Relaxed structures: CdZn4S5

One point defect at a time was put into CdZn4S5: S vacancy (site 2 of 5); H interstitial. The perfect cell has 30 atoms. Its lattice was held, and the atoms relaxed.

CdZn4S5 (Cm), relaxed in r2SCAN:
{"group": "Cm", "cell": {"a": 12.858, "b": 3.863, "c": 9.513, "beta": 119.3}, "sites": [["Cd", "2a", 0.0022, 0, 0.0025], ["S", "2a", 0.0056, 0, 0.2701], ["S", "2a", 0.0959, 0.5, 0.6529], ["S", "2a", 0.2146, 0, 0.0537], ["S", "2a", 0.2968, 0.5, 0.4441], ["S", "2a", 0.386, 0, 0.8266], ["Zn", "2a", 0.1036, 0.5, 0.4118], ["Zn", "2a", 0.1953, 0, 0.7958], ["Zn", "2a", 0.3052, 0.5, 0.2037], ["Zn", "2a", 0.395, 0, 0.5886]]}

CdZn4S5 (Cm), relaxed in PBEsol:
{"group": "Cm", "cell": {"a": 12.771, "b": 3.839, "c": 9.447, "beta": 119.31}, "sites": [["Cd", "2a", 0.0022, 0, 0.0026], ["S", "2a", 0.0054, 0, 0.2696], ["S", "2a", 0.0961, 0.5, 0.6528], ["S", "2a", 0.2141, 0, 0.0537], ["S", "2a", 0.2969, 0.5, 0.4444], ["S", "2a", 0.3864, 0, 0.8273], ["Zn", "2a", 0.1035, 0.5, 0.4114], ["Zn", "2a", 0.1953, 0, 0.7959], ["Zn", "2a", 0.3048, 0.5, 0.2035], ["Zn", "2a", 0.3952, 0, 0.5888]]}

CdZn4S5 (Cm), relaxed in r2SCAN+rVV10:
{"group": "Cm", "cell": {"a": 12.805, "b": 3.847, "c": 9.476, "beta": 119.29}, "sites": [["Cd", "2a", 0.0023, 0, 0.0028], ["S", "2a", 0.0057, 0, 0.2703], ["S", "2a", 0.0958, 0.5, 0.6531], ["S", "2a", 0.2147, 0, 0.0537], ["S", "2a", 0.2967, 0.5, 0.4439], ["S", "2a", 0.3859, 0, 0.8264], ["Zn", "2a", 0.1037, 0.5, 0.4121], ["Zn", "2a", 0.1952, 0, 0.7958], ["Zn", "2a", 0.3051, 0.5, 0.2036], ["Zn", "2a", 0.3949, 0, 0.5883]]}

A neutral S vacancy (site 2 of 5) in CdZn4S5 (Cm), 30-atom cell, relaxed in r2SCAN:
29
Lattice="-6.4288 -5.795 -0.0076 -6.4288 5.795 -0.0076 4.6657 0 -8.2908" pbc="T T T"
Cd -1.799 -1.995 -8.296
Cd -1.799 1.995 -8.296
Cd -7.273 0 -8.035
S 0.702 -1.963 -7.844
S 0.702 1.963 -7.844
Zn -5.379 -1.827 -6.639
Zn 1.246 0 -6.62
Zn -5.379 1.827 -6.639
S -9.33 0 -6.175
S -3.082 -1.883 -6.106
S -3.082 1.883 -6.106
Zn -2.45 -3.861 -4.959
Zn -2.45 3.861 -4.959
Zn -2.38 0 -4.897
S -6.532 -1.939 -4.595
S -0.032 0 -4.627
S -6.532 1.939 -4.595
Zn -5.927 -3.873 -3.366
Zn -5.895 0 -3.406
Zn -5.927 3.873 -3.366
S -3.593 -3.797 -2.888
S -3.594 0 -2.872
S -3.593 3.797 -2.888
Zn -9.311 0 -2.065
Zn -2.869 -1.875 -1.63
Zn -2.869 1.875 -1.63
S -7.135 0 -1.41
S -6.992 -4.042 -1.323
S -6.992 4.042 -1.323

A neutral S vacancy (site 2 of 5) in CdZn4S5 (Cm), 30-atom cell, relaxed in PBEsol:
29
Lattice="-6.3853 -5.7578 -0.0072 -6.3853 5.7578 -0.0072 4.6345 0 -8.2326" pbc="T T T"
Cd -7.188 0 -8.07
S 0.69 -1.932 -7.81
S 0.69 1.932 -7.81
Zn -5.305 -1.896 -6.577
Zn 1.259 0 -6.584
Zn -5.305 1.896 -6.577
S -9.224 0 -6.185
S -3.036 -1.888 -6.059
S -3.036 1.888 -6.059
Zn -2.427 -3.869 -4.911
Zn -2.358 0 -4.866
Zn -2.427 3.869 -4.911
S -6.481 -1.92 -4.572
S -0.018 0 -4.604
S -6.481 1.92 -4.572
Zn -5.882 0 -3.364
Zn -5.872 -3.842 -3.349
Zn -5.872 3.842 -3.349
S -3.566 -3.792 -2.861
S -3.581 0 -2.861
S -3.566 3.792 -2.861
Zn -9.408 0 -1.787
Zn -2.857 -1.874 -1.648
Zn -2.857 1.874 -1.648
S -7.139 0 -1.388
S -6.947 -4.018 -1.324
S -6.947 4.018 -1.324
Cd -6.43 -1.976 -0.022
Cd -6.43 1.976 -0.022

A neutral S vacancy (site 2 of 5) in CdZn4S5 (Cm), 30-atom cell, relaxed in r2SCAN+rVV10:
29
Lattice="-6.4026 -5.7701 -0.0077 -6.4026 5.7701 -0.0077 4.6465 0 -8.2588" pbc="T T T"
Cd -1.788 -1.985 -8.257
Cd -1.788 1.985 -8.257
Cd -7.251 0 -8.027
S 0.704 -1.965 -7.809
S 0.704 1.965 -7.809
Zn -5.36 -1.783 -6.632
Zn 1.243 0 -6.6
Zn -5.36 1.783 -6.632
S -9.283 0 -6.168
S -3.073 -1.873 -6.079
S -3.073 1.873 -6.079
Zn -2.443 -3.847 -4.94
Zn -2.365 0 -4.873
Zn -2.443 3.847 -4.94
S -6.506 -1.928 -4.586
S -0.025 0 -4.611
S -6.506 1.928 -4.586
Zn -5.899 -3.849 -3.359
Zn -5.879 0 -3.391
Zn -5.899 3.849 -3.359
S -3.577 -3.78 -2.872
S -3.583 0 -2.858
S -3.577 3.78 -2.872
Zn -9.297 0 -2.013
Zn -2.858 -1.866 -1.621
Zn -2.858 1.866 -1.621
S -7.112 0 -1.398
S -6.959 -4.028 -1.318
S -6.959 4.028 -1.318

A neutral H interstitial in CdZn4S5 (Cm), 30-atom cell, spin-polarized, relaxed in r2SCAN:
31
Lattice="-6.4288 -5.795 -0.0076 -6.4288 5.795 -0.0076 4.6657 0 -8.2908" pbc="T T T"
Cd -1.735 1.811 -8.256
Cd -8.171 -0.016 -8.246
Cd -1.684 -1.958 -8.148
S 0.787 -1.843 -7.803
S -5.671 0.092 -7.803
S 0.801 2.009 -7.813
Zn -5.175 -1.868 -6.616
Zn 1.236 0.097 -6.56
Zn -5.174 2.025 -6.569
S -2.926 -1.842 -5.99
S -9.358 0.07 -6.02
S -2.935 2.021 -5.984
Zn -2.343 -3.798 -4.846
Zn -2.32 0.102 -4.834
Zn -2.342 3.942 -4.832
S -6.412 -1.874 -4.638
S 0.003 0.07 -4.57
S -6.443 2.008 -4.598
Zn -5.755 0.082 -3.506
Zn -5.852 -3.788 -3.391
Zn -5.883 3.926 -3.373
S -3.571 -3.773 -2.852
S -3.542 0.074 -2.832
S -3.613 3.922 -2.847
H -7.538 -1.441 -2.378
Zn -2.933 -1.859 -1.651
Zn -9.532 0.091 -1.673
S -7.181 -0.294 -1.632
Zn -2.938 2.01 -1.649
S -7.05 -3.845 -1.397
S -7.072 3.847 -1.392

A neutral H interstitial in CdZn4S5 (Cm), 30-atom cell, spin-polarized, relaxed in PBEsol:
31
Lattice="-6.3853 -5.7578 -0.0072 -6.3853 5.7578 -0.0072 4.6345 0 -8.2326" pbc="T T T"
Cd -8.118 -0.008 -8.194
Cd -1.73 1.804 -8.206
Cd -1.67 -1.938 -8.084
S 0.776 1.989 -7.762
S 0.781 -1.832 -7.748
S -5.641 0.088 -7.747
Zn -5.149 -1.86 -6.57
Zn 1.226 0.094 -6.513
Zn -5.143 2.008 -6.525
S -9.293 0.067 -5.984
S -2.91 2.003 -5.956
S -2.911 -1.833 -5.95
Zn -2.325 -3.776 -4.816
Zn -2.303 0.098 -4.804
Zn -2.321 3.914 -4.801
S -6.37 -1.858 -4.596
S -6.397 1.999 -4.564
S 0.005 0.072 -4.534
Zn -5.716 0.087 -3.473
Zn -5.811 -3.76 -3.362
Zn -5.835 3.904 -3.348
S -3.544 -3.746 -2.833
S -3.512 0.077 -2.813
S -3.577 3.901 -2.828
H -7.484 -1.47 -2.359
Zn -9.46 0.095 -1.658
Zn -2.916 -1.844 -1.641
S -7.128 -0.287 -1.611
Zn -2.918 2.002 -1.637
S -7.002 -3.807 -1.379
S -7.021 3.821 -1.379

A neutral H interstitial in CdZn4S5 (Cm), 30-atom cell, spin-polarized, relaxed in r2SCAN+rVV10:
31
Lattice="-6.4026 -5.7701 -0.0077 -6.4026 5.7701 -0.0077 4.6465 0 -8.2588" pbc="T T T"
Cd -8.136 -0.024 -8.211
Cd -1.732 1.786 -8.229
Cd -1.677 -1.954 -8.116
S 0.785 -1.831 -7.773
S -5.646 0.095 -7.773
S 0.791 2.002 -7.785
Zn -5.154 -1.857 -6.593
Zn 1.23 0.1 -6.534
Zn -5.152 2.02 -6.544
S -2.916 -1.832 -5.966
S -9.32 0.072 -5.995
S -2.919 2.015 -5.965
Zn -2.334 -3.779 -4.826
Zn -2.311 0.104 -4.814
Zn -2.33 3.928 -4.81
S -6.385 -1.865 -4.623
S 0.003 0.071 -4.552
S -6.417 2 -4.582
Zn -5.732 0.083 -3.491
Zn -5.829 -3.769 -3.379
Zn -5.86 3.91 -3.361
S -3.558 -3.754 -2.84
S -3.527 0.076 -2.82
S -3.6 3.907 -2.835
H -7.51 -1.447 -2.377
Zn -9.49 0.093 -1.667
Zn -2.922 -1.849 -1.644
S -7.15 -0.294 -1.624
Zn -2.926 2.005 -1.642
S -7.021 -3.835 -1.391
S -7.041 3.82 -1.384
